Relaxed structures: CsPbAs

Films of CsPbAs with (010) faces were cut to different thicknesses. Each has the bulk's composition, and bare surfaces. Indices refer to the conventional cell of the ordered crystal (Cm). On the hexagonal axes of the simpler crystal in which Cs and Pb aren't told apart, (010) is of the type {11-20}. The in-plane lattice was held at the bulk's, and all atoms relaxed.

CsPbAs (R3m), relaxed in r2SCAN+rVV10:
{"group": "R3m", "cell": {"a": 4.343, "c": 20.359}, "sites": [["As", "3a", 0, 0, 0.7833], ["Cs", "3a", 0, 0, 0.9982], ["Pb", "3a", 0, 0, 0.5149]]}

The (010) surface of CsPbAs (R3m), 6.5 Å film, relaxed in HSE06:
9
Lattice="7.3336 0.0487 0 -2.6631 7.1035 0 0 0 17.3582" pbc="T T F"
Cs -1.343 3.624 5.808
As 2.335 4.959 6.392
Pb 0.8 7.075 7.029
As 4.784 1.876 8.679
Pb 2.518 3.571 8.679
Cs 4.612 6.859 8.679
Pb 0.8 7.075 10.329
As 2.335 4.959 10.966
Cs -1.343 3.624 11.55

The (010) surface of CsPbAs (R3m), 6.5 Å film, relaxed in PBEsol:
9
Lattice="7.1536 0.0007 0 -2.6439 7.0542 0 0 0 17.3582" pbc="T T F"
Cs -1.34 3.625 5.849
As 2.251 4.887 6.396
Pb 0.724 7.008 7.041
As 4.703 1.841 8.679
Pb 2.406 3.483 8.679
Cs 4.456 6.745 8.679
Pb 0.724 7.008 10.317
As 2.251 4.887 10.962
Cs -1.34 3.625 11.509

The (010) surface of CsPbAs (R3m), 6.5 Å film, relaxed in r2SCAN:
9
Lattice="7.3114 0.037 0 -2.6665 7.1127 0 0 0 17.3582" pbc="T T F"
Cs -1.339 3.644 5.809
As 2.328 4.96 6.391
Pb 0.784 7.08 7.016
As 4.763 1.869 8.679
Pb 2.475 3.545 8.679
Cs 4.599 6.843 8.679
Pb 0.784 7.08 10.342
As 2.328 4.96 10.967
Cs -1.339 3.644 11.549

The (010) surface of CsPbAs (R3m), 6.5 Å film, relaxed in r2SCAN+rVV10:
9
Lattice="7.2366 0.0353 0 -2.6405 7.0433 0 0 0 17.3582" pbc="T T F"
Cs -1.318 3.61 5.818
As 2.3 4.907 6.393
Pb 0.77 7.031 7.014
As 4.735 1.864 8.679
Pb 2.419 3.49 8.679
Cs 4.557 6.744 8.679
Pb 0.77 7.031 10.344
As 2.3 4.907 10.966
Cs -1.318 3.61 11.54

The (010) surface of CsPbAs (R3m), 10.9 Å film, relaxed in HSE06:
15
Lattice="7.3336 0.0487 0 -2.6631 7.1035 0 0 0 21.7164" pbc="T T F"
Cs 5.602 3.676 5.768
Pb 3.758 0.119 6.367
As 2.191 4.848 6.436
Cs -2.565 6.996 8.363
As 4.359 1.622 8.623
Pb 2.19 3.473 8.845
Cs -1.15 3.535 10.858
As 3.136 5.236 10.858
Pb 0.989 7.085 10.858
Pb 2.19 3.473 12.872
As 4.359 1.622 13.093
Cs -2.565 6.996 13.353
Pb 3.758 0.119 15.349
As 2.191 4.848 15.28
Cs 5.602 3.676 15.949

The (010) surface of CsPbAs (R3m), 10.9 Å film, relaxed in PBEsol:
15
Lattice="7.1536 0.0007 0 -2.6439 7.0542 0 0 0 21.7164" pbc="T T F"
Cs 5.489 3.604 5.86
Pb 3.583 0.084 6.441
As 2.098 4.78 6.461
Cs -2.555 6.922 8.371
As 4.304 1.606 8.648
Pb 2.114 3.397 8.845
Cs -1.114 3.567 10.858
As 3.002 5.168 10.858
Pb 0.885 7.046 10.858
Pb 2.114 3.397 12.871
As 4.304 1.606 13.068
Cs -2.555 6.922 13.345
Pb 3.583 0.084 15.275
As 2.098 4.78 15.256
Cs 5.489 3.604 15.857

The (010) surface of CsPbAs (R3m), 10.9 Å film, relaxed in r2SCAN:
15
Lattice="7.3114 0.037 0 -2.6665 7.1127 0 0 0 21.7164" pbc="T T F"
Cs 5.617 3.672 5.778
Pb 3.717 0.115 6.369
As 2.168 4.852 6.429
Cs -2.547 6.991 8.349
As 4.352 1.618 8.623
Pb 2.17 3.459 8.828
Cs -1.138 3.567 10.858
As 3.086 5.229 10.858
Pb 0.95 7.099 10.858
Pb 2.17 3.459 12.889
As 4.352 1.618 13.093
Cs -2.547 6.991 13.368
Pb 3.717 0.115 15.348
As 2.168 4.852 15.287
Cs 5.617 3.672 15.939

The (010) surface of CsPbAs (R3m), 10.9 Å film, relaxed in r2SCAN+rVV10:
15
Lattice="7.2366 0.0353 0 -2.6405 7.0433 0 0 0 21.7164" pbc="T T F"
Cs 5.604 3.638 5.833
Pb 3.652 0.124 6.399
As 2.14 4.799 6.445
Cs -2.511 6.903 8.37
As 4.324 1.611 8.645
Pb 2.131 3.409 8.834
Cs -1.118 3.559 10.858
As 3.025 5.173 10.858
Pb 0.907 7.04 10.858
Pb 2.131 3.409 12.882
As 4.324 1.611 13.071
Cs -2.511 6.903 13.346
Pb 3.652 0.124 15.318
As 2.14 4.799 15.271
Cs 5.604 3.638 15.883

The (010) surface of CsPbAs (R3m), 15.3 Å film, relaxed in HSE06:
21
Lattice="7.3336 0.0487 0 -2.6631 7.1035 0 0 0 26.0746" pbc="T T F"
Cs 5.508 3.651 5.748
Pb 3.693 0.091 6.362
As 2.082 4.803 6.463
Cs 4.7 7.003 8.325
As 4.317 1.609 8.606
Pb 2.129 3.422 8.871
Cs -1.195 3.564 10.81
Pb 0.925 7.073 10.824
As 3.069 5.215 10.854
Cs 0.213 0.113 13.037
As 4.332 1.614 13.037
Pb 2.265 3.591 13.037
As 3.069 5.215 15.22
Cs -1.195 3.564 15.264
Pb 0.925 7.073 15.251
Pb 2.129 3.422 17.204
As 4.317 1.609 17.469
Cs 4.7 7.003 17.75
As 2.082 4.803 19.612
Pb 3.693 0.091 19.713
Cs 5.508 3.651 20.327

The (010) surface of CsPbAs (R3m), 15.3 Å film, relaxed in PBEsol:
21
Lattice="7.1536 0.0007 0 -2.6439 7.0542 0 0 0 26.0746" pbc="T T F"
Cs 5.398 3.582 5.857
Pb 3.551 0.062 6.425
As 2.004 4.732 6.497
Cs 4.548 6.888 8.351
As 4.249 1.583 8.644
Pb 2.049 3.352 8.886
Cs -1.175 3.565 10.843
Pb 0.818 7.012 10.828
As 2.95 5.15 10.868
Cs 0.197 0.113 13.037
As 4.221 1.581 13.037
Pb 2.149 3.531 13.037
Cs -1.175 3.565 15.232
As 2.95 5.15 15.207
Pb 0.818 7.012 15.246
Pb 2.049 3.352 17.189
As 4.249 1.583 17.431
Cs 4.548 6.888 17.724
Pb 3.551 0.062 19.649
As 2.004 4.732 19.577
Cs 5.398 3.582 20.218

The (010) surface of CsPbAs (R3m), 15.3 Å film, relaxed in r2SCAN:
21
Lattice="7.3114 0.037 0 -2.6665 7.1127 0 0 0 26.0746" pbc="T T F"
Cs 5.519 3.648 5.754
Pb 3.661 0.087 6.357
As 2.059 4.803 6.455
Cs 4.704 6.986 8.301
As 4.315 1.606 8.601
Pb 2.114 3.41 8.856
Cs -1.184 3.582 10.822
As 3.035 5.214 10.85
Pb 0.888 7.078 10.812
Cs 0.217 0.122 13.037
As 4.296 1.605 13.037
Pb 2.228 3.589 13.037
As 3.035 5.214 15.225
Cs -1.184 3.582 15.253
Pb 0.888 7.078 15.263
Pb 2.114 3.41 17.218
As 4.315 1.606 17.473
Cs 4.704 6.986 17.773
As 2.059 4.803 19.619
Pb 3.661 0.087 19.717
Cs 5.519 3.648 20.32

The (010) surface of CsPbAs (R3m), 15.3 Å film, relaxed in r2SCAN+rVV10:
21
Lattice="7.2366 0.0353 0 -2.6405 7.0433 0 0 0 26.0746" pbc="T T F"
Cs 5.5 3.622 5.824
Pb 3.616 0.1 6.401
As 2.027 4.744 6.496
Cs -2.557 6.862 8.339
As 4.294 1.599 8.641
Pb 2.08 3.359 8.891
Pb 0.849 7.008 10.817
Cs -1.166 3.559 10.861
As 2.99 5.163 10.866
Cs 0.215 0.128 13.037
As 4.234 1.583 13.037
Pb 2.175 3.55 13.037
Cs -1.166 3.559 15.214
As 2.99 5.163 15.208
Pb 0.849 7.008 15.257
Pb 2.08 3.359 17.184
As 4.294 1.599 17.433
Cs -2.557 6.862 17.736
As 2.027 4.744 19.578
Pb 3.616 0.1 19.674
Cs 5.5 3.622 20.25

The (010) surface of CsPbAs (R3m), 19.6 Å film, relaxed in HSE06:
27
Lattice="7.3336 0.0487 0 -2.6631 7.1035 0 0 0 30.4328" pbc="T T F"
Cs 5.47 3.633 5.736
Pb 3.657 0.074 6.35
As 2.043 4.786 6.452
Cs 4.655 6.977 8.319
As 4.28 1.593 8.595
Pb 2.084 3.396 8.855
Cs -1.231 3.562 10.789
As 3.01 5.187 10.848
Pb 0.884 7.067 10.818
Cs 0.164 0.087 12.988
As 4.308 1.614 13.02
Pb 2.223 3.564 13.045
Cs -1.202 3.588 15.216
As 3.033 5.207 15.216
Pb 0.885 7.07 15.216
Cs 0.164 0.087 17.445
As 4.308 1.614 17.413
Pb 2.223 3.564 17.388
Cs -1.231 3.562 19.643
As 3.01 5.187 19.585
Pb 0.884 7.067 19.615
Pb 2.084 3.396 21.578
As 4.28 1.593 21.837
Cs 4.655 6.977 22.114
As 2.043 4.786 23.981
Pb 3.657 0.074 24.082
Cs 5.47 3.633 24.697

The (010) surface of CsPbAs (R3m), 19.6 Å film, relaxed in PBEsol:
27
Lattice="7.1536 0.0007 0 -2.6439 7.0542 0 0 0 30.4328" pbc="T T F"
Cs 5.377 3.561 5.864
Pb 3.515 0.044 6.434
As 1.974 4.715 6.501
Cs 4.505 6.859 8.36
As 4.218 1.568 8.65
Pb 2.008 3.325 8.886
Cs -1.207 3.563 10.843
Pb 0.78 7.004 10.834
As 2.894 5.12 10.878
Cs 0.154 0.09 12.998
As 4.195 1.58 13.034
Pb 2.109 3.508 13.064
Cs -1.196 3.568 15.216
As 2.929 5.15 15.216
Pb 0.779 6.994 15.216
Cs 0.154 0.09 17.435
As 4.195 1.58 17.399
Pb 2.109 3.508 17.368
Cs -1.207 3.563 19.589
As 2.894 5.12 19.555
Pb 0.78 7.004 19.599
Pb 2.008 3.325 21.547
As 4.218 1.568 21.783
Cs 4.505 6.859 22.073
As 1.974 4.715 23.931
Pb 3.515 0.044 23.999
Cs 5.377 3.561 24.569

The (010) surface of CsPbAs (R3m), 19.6 Å film, relaxed in r2SCAN:
27
Lattice="7.3114 0.037 0 -2.6665 7.1127 0 0 0 30.4328" pbc="T T F"
Cs 5.48 3.629 5.735
Pb 3.624 0.069 6.347
As 2.017 4.783 6.446
Cs 4.659 6.956 8.291
As 4.285 1.591 8.588
Pb 2.073 3.38 8.841
Cs -1.215 3.584 10.8
As 2.977 5.183 10.841
Pb 0.852 7.073 10.8
Cs 0.174 0.098 12.977
As 4.277 1.606 13.016
Pb 2.192 3.564 13.047
Cs -1.196 3.593 15.216
As 3.013 5.212 15.216
Pb 0.85 7.067 15.216
As 4.277 1.606 17.417
Pb 2.192 3.564 17.386
Cs 0.174 0.098 17.455
Cs -1.215 3.584 19.633
As 2.977 5.183 19.591
Pb 0.852 7.073 19.632
Pb 2.073 3.38 21.592
As 4.285 1.591 21.845
Cs 4.659 6.956 22.142
As 2.017 4.783 23.987
Pb 3.624 0.069 24.086
Cs 5.48 3.629 24.697

The (010) surface of CsPbAs (R3m), 19.6 Å film, relaxed in r2SCAN+rVV10:
27
Lattice="7.2366 0.0353 0 -2.6405 7.0433 0 0 0 30.4328" pbc="T T F"
Cs 5.461 3.602 5.827
Pb 3.574 0.079 6.419
As 1.981 4.721 6.511
Cs 4.636 6.863 8.349
As 4.275 1.588 8.649
Pb 2.044 3.325 8.9
Pb 0.819 7.006 10.825
Cs -1.19 3.566 10.864
As 2.936 5.132 10.881
Cs 0.178 0.108 12.993
As 4.22 1.587 13.035
Pb 2.144 3.527 13.073
Cs -1.183 3.556 15.216
As 2.983 5.169 15.216
Pb 0.812 6.985 15.216
Cs 0.178 0.108 17.439
As 4.22 1.587 17.398
Pb 2.144 3.527 17.36
Cs -1.19 3.566 19.569
As 2.936 5.132 19.552
Pb 0.819 7.006 19.608
Pb 2.044 3.325 21.533
As 4.275 1.588 21.784
Cs 4.636 6.863 22.084
As 1.981 4.721 23.922
Pb 3.574 0.079 24.014
Cs 5.461 3.602 24.606
